Relaxed structures: WMoO4

In WMoO4, one Mo atom in 6 was replaced by In or Sb. All runs used one cell of 36 atoms, in which the atoms and the lattice relaxed.

WMoO4 (C2/m), relaxed in r2SCAN:
{"group": "C2/m", "cell": {"a": 14.507, "b": 2.835, "c": 10.028, "beta": 132.31}, "sites": [["Mo", "4i", 0.1952, 0, 0.8655], ["O", "4i", 0.0428, 0.5, 0.7191], ["O", "4i", 0.1571, 0, 0.62], ["O", "4i", 0.1703, 0, 0.3629], ["O", "4i", 0.1776, 0, 0.0515], ["W", "4i", 0.1281, 0.5, 0.4559]]}

WMoO4 (C2/m), relaxed in PBEsol:
{"group": "C2/m", "cell": {"a": 14.489, "b": 2.82, "c": 10.04, "beta": 132.51}, "sites": [["Mo", "4i", 0.1946, 0, 0.8644], ["O", "4i", 0.0432, 0.5, 0.7196], ["O", "4i", 0.158, 0, 0.6222], ["O", "4i", 0.1703, 0, 0.3627], ["O", "4i", 0.1775, 0, 0.0507], ["W", "4i", 0.1292, 0.5, 0.458]]}

WMoO4 (C2/m), relaxed in HSE12s:
{"group": "C2/m", "cell": {"a": 14.442, "b": 2.81, "c": 10.001, "beta": 132.67}, "sites": [["Mo", "4i", 0.1956, 0, 0.8664], ["O", "4i", 0.043, 0.5, 0.7177], ["O", "4i", 0.1589, 0, 0.6222], ["O", "4i", 0.1701, 0, 0.3642], ["O", "4i", 0.1774, 0, 0.0487], ["W", "4i", 0.1283, 0.5, 0.4571]]}

WMoO4 (C2/m), relaxed in HSE06:
{"group": "C2/m", "cell": {"a": 14.51, "b": 2.818, "c": 10.04, "beta": 132.62}, "sites": [["Mo", "4i", 0.1956, 0, 0.8663], ["O", "4i", 0.0429, 0.5, 0.7181], ["O", "4i", 0.1588, 0, 0.6219], ["O", "4i", 0.17, 0, 0.3638], ["O", "4i", 0.1774, 0, 0.0491], ["W", "4i", 0.1281, 0.5, 0.4567]]}

In substituting for Mo in WMoO4 (C2/m), 1 in 6, relaxed in r2SCAN:
36
Lattice="0.192 4.3322 7.3909 -0.192 4.3322 -7.3909 -7.5254 4.3322 -0.2245" pbc="T T T"
W -4.097 7.436 -6.037
O -2.895 5.799 -5.364
O -0.474 4.332 -4.726
O -5.397 7.16 -4.727
Mo -1.179 5.99 -3.951
In -6.213 8.664 -3.422
O -2.372 4.332 -2.913
O -2.357 7.096 -2.799
O -7.395 7.105 -2.691
O -7.395 10.224 -2.691
O -4.91 5.778 -2.377
O -4.556 8.664 -2.184
W -3.65 4.332 -1.623
W -3.696 7.021 -1.497
O -2.815 8.664 -0.499
O -2.731 2.998 -0.383
O -2.731 5.666 -0.383
O -4.906 4.332 0.1
O -4.645 7.166 0.27
O -4.645 10.163 0.27
W -3.687 8.664 1.303
W -3.905 5.561 1.354
O -2.703 7.198 2.027
O -0.174 2.986 2.208
O -0.174 5.678 2.208
O -2.711 4.332 2.328
O -5.12 8.664 2.488
O -5.205 5.837 2.664
Mo -0.987 7.007 3.44
Mo -1.055 4.332 3.496
Mo -6.396 7.365 3.561
Mo -6.396 9.964 3.561
O -2.165 5.901 4.591
O -7.305 8.664 4.838
O -4.718 7.219 5.014
W -3.504 5.976 5.894

In substituting for Mo in WMoO4 (C2/m), 1 in 6, relaxed in PBEsol:
36
Lattice="0.1418 4.3085 7.3636 -0.1418 4.3085 -7.3636 -7.5043 4.3085 -0.1732" pbc="T T T"
W -4.055 7.368 -5.989
O -2.85 5.787 -5.312
O -0.464 4.309 -4.723
O -5.367 7.103 -4.696
Mo -1.168 5.949 -3.939
In -6.177 8.617 -3.373
O -2.329 4.309 -2.89
O -2.315 7.056 -2.775
O -7.349 7.062 -2.627
O -7.349 10.172 -2.627
O -4.866 5.743 -2.362
O -4.505 8.617 -2.164
W -3.614 4.309 -1.582
W -3.651 6.982 -1.46
O -2.795 8.617 -0.467
O -2.696 2.98 -0.33
O -2.696 5.637 -0.33
O -4.881 4.309 0.118
O -4.657 7.13 0.277
O -4.657 10.105 0.277
W -3.725 8.617 1.329
W -3.913 5.557 1.374
O -2.708 7.139 2.052
O -0.212 2.978 2.212
O -0.212 5.639 2.212
O -2.739 4.309 2.347
O -5.15 8.617 2.528
O -5.225 5.822 2.668
Mo -1.026 6.976 3.425
Mo -1.091 4.309 3.503
Mo -6.394 7.322 3.6
Mo -6.394 9.912 3.6
O -2.174 5.87 4.589
O -7.298 8.617 4.876
O -4.724 7.182 5.001
W -3.509 5.943 5.903

In substituting for Mo in WMoO4 (C2/m), 1 in 6, relaxed in HSE12s:
36
Lattice="0.1623 4.3147 7.3376 -0.1623 4.3147 -7.3376 -7.4979 4.3147 -0.1934" pbc="T T T"
O -2.908 5.73 -5.29
O -0.482 4.315 -4.69
O -5.37 7.122 -4.689
Mo -1.151 5.964 -3.846
In -6.151 8.629 -3.455
O -2.318 4.315 -2.834
O -7.315 7.076 -2.663
O -2.32 7.08 -2.725
O -7.315 10.183 -2.663
O -4.865 5.731 -2.335
O -4.534 8.629 -2.158
W -3.631 4.315 -1.598
W -3.677 7.002 -1.487
O -2.812 8.629 -0.467
O -2.758 2.998 -0.361
O -2.758 5.632 -0.361
O -4.913 4.315 0.098
O -4.615 7.149 0.268
O -4.615 10.11 0.268
W -3.899 3.121 1.342
W -3.899 5.509 1.342
W -3.681 8.629 1.299
O -2.745 7.214 2.048
O -0.197 2.966 2.208
O -0.197 5.663 2.208
O -2.732 4.315 2.359
O -5.129 8.629 2.435
O -5.207 5.822 2.648
Mo -1.024 4.315 3.458
Mo -0.989 6.98 3.491
Mo -6.39 7.342 3.536
Mo -6.39 9.917 3.536
O -2.157 5.864 4.613
O -7.273 8.629 4.807
O -4.702 7.213 5.003
W -3.515 5.942 5.851

Sb substituting for Mo in WMoO4 (C2/m), 1 in 6, relaxed in r2SCAN:
36
Lattice="-0.1057 4.3046 7.4769 0.1057 4.3046 -7.4769 -7.5592 4.3046 0.095" pbc="T T T"
W -3.991 7.089 -5.921
O -2.713 5.765 -5.225
O -5.323 6.93 -4.763
O -0.363 4.305 -4.694
Mo -1.087 5.949 -3.929
Sb -6.142 8.609 -3.132
O -2.173 4.305 -2.726
O -2.221 7.099 -2.726
O -7.24 7.089 -2.365
O -7.24 10.129 -2.365
O -4.693 5.712 -2.221
O -4.45 8.609 -1.96
W -3.475 4.305 -1.445
W -3.442 7.008 -1.34
O -2.685 8.609 -0.301
O -2.671 2.906 -0.148
O -2.671 5.703 -0.148
O -4.759 7.149 0.218
O -4.759 10.07 0.218
O -4.715 4.305 0.356
W -3.975 8.609 1.453
W -4.097 5.825 1.556
O -0.406 2.954 2.27
O -0.406 5.655 2.27
O -2.818 7.149 2.252
O -3.039 4.305 2.375
O -5.429 5.984 2.714
O -5.408 8.609 2.705
Mo -1.192 6.965 3.548
Mo -1.25 4.305 3.575
Mo -6.598 7.333 3.874
Mo -6.598 9.886 3.874
O -2.327 5.815 4.751
O -7.475 8.609 5.195
O -4.799 7.201 5.256
W -3.548 5.906 6.137

Sb substituting for Mo in WMoO4 (C2/m), 1 in 6, relaxed in PBEsol:
36
Lattice="-0.0173 4.2709 7.426 0.0173 4.2709 -7.426 -7.5683 4.2709 0.0048" pbc="T T T"
W -4 7.076 -5.93
O -2.741 5.713 -5.224
O -0.349 4.271 -4.712
O -5.327 6.883 -4.734
Mo -1.135 5.888 -3.911
Sb -6.213 8.542 -3.227
O -2.243 4.271 -2.774
O -2.274 7.012 -2.742
O -7.338 7.023 -2.423
O -7.338 10.06 -2.423
O -4.787 5.681 -2.282
O -4.457 8.542 -2.075
W -3.549 4.271 -1.467
W -3.547 6.937 -1.383
O -2.761 8.542 -0.341
O -2.662 2.882 -0.202
O -2.662 5.66 -0.202
O -4.781 7.086 0.217
O -4.781 9.997 0.217
O -4.729 4.271 0.279
W -3.927 8.542 1.412
W -4.017 5.736 1.496
O -2.758 7.1 2.202
O -0.339 2.935 2.258
O -2.91 4.271 2.313
O -0.339 5.607 2.258
O -5.345 5.93 2.692
O -5.36 8.542 2.65
Mo -1.206 4.271 3.539
Mo -1.152 6.925 3.515
Mo -6.554 7.26 3.783
Mo -6.554 9.823 3.783
O -2.291 5.8 4.684
O -4.804 7.131 5.144
O -7.45 8.542 5.078
W -3.564 5.875 6.043

Sb substituting for Mo in WMoO4 (C2/m), 1 in 6, relaxed in HSE12s:
36
Lattice="-0.1491 4.2674 7.4147 0.1491 4.2674 -7.4147 -7.5445 4.2674 0.1383" pbc="T T T"
W -3.984 6.997 -5.845
O -2.683 5.731 -5.157
O -5.308 6.853 -4.7
O -0.38 4.267 -4.628
Mo -1.051 5.896 -3.89
Sb -6.066 8.535 -3.064
O -2.089 4.267 -2.719
O -2.153 7.075 -2.698
O -7.162 7.01 -2.34
O -7.162 10.06 -2.34
O -4.647 5.636 -2.122
O -4.435 8.535 -1.926
W -3.417 4.267 -1.42
W -3.377 6.953 -1.332
O -2.654 8.535 -0.217
O -2.751 2.924 -0.103
O -2.751 5.611 -0.103
O -4.718 7.109 0.21
O -4.718 9.961 0.21
O -4.761 4.267 0.448
W -3.964 8.535 1.447
W -4.133 5.806 1.569
O -0.447 2.912 2.248
O -0.447 5.623 2.248
O -2.832 7.072 2.258
O -3.114 4.267 2.404
O -5.457 5.95 2.714
O -5.44 8.535 2.718
Mo -1.2 6.906 3.524
Mo -1.299 4.267 3.554
Mo -6.619 7.287 3.848
Mo -6.619 9.783 3.848
O -2.302 5.727 4.717
O -7.491 8.535 5.163
O -4.796 7.166 5.293
W -3.526 5.849 6.083

Sb substituting for Mo in WMoO4 (C2/m), 1 in 6, relaxed in HSE06:
36
Lattice="-0.1537 4.2746 7.4359 0.1537 4.2746 -7.4359 -7.597 4.2746 0.1425" pbc="T T T"
W -4.009 7.011 -5.859
O -2.705 5.741 -5.163
O -0.384 4.275 -4.658
O -5.344 6.873 -4.711
Mo -1.057 5.905 -3.899
Sb -6.12 8.549 -3.064
O -2.098 4.275 -2.729
O -2.161 7.086 -2.699
O -7.228 7.014 -2.329
O -7.228 10.084 -2.329
O -4.67 5.656 -2.128
O -4.454 8.549 -1.943
W -3.435 4.275 -1.423
W -3.396 6.968 -1.334
O -2.671 8.549 -0.21
O -2.762 2.921 -0.1
O -2.762 5.628 -0.1
O -4.753 7.121 0.213
O -4.753 9.977 0.213
O -4.788 4.275 0.439
W -3.999 8.549 1.46
W -4.163 5.813 1.577
O -0.453 2.92 2.249
O -0.453 5.629 2.249
O -2.858 7.083 2.273
O -3.13 4.275 2.409
O -5.498 5.951 2.724
O -5.482 8.549 2.723
Mo -1.21 6.919 3.537
Mo -1.309 4.275 3.564
Mo -6.669 7.294 3.86
Mo -6.669 9.804 3.86
O -2.315 5.738 4.736
O -7.541 8.549 5.182
O -4.824 7.168 5.308
W -3.55 5.856 6.102
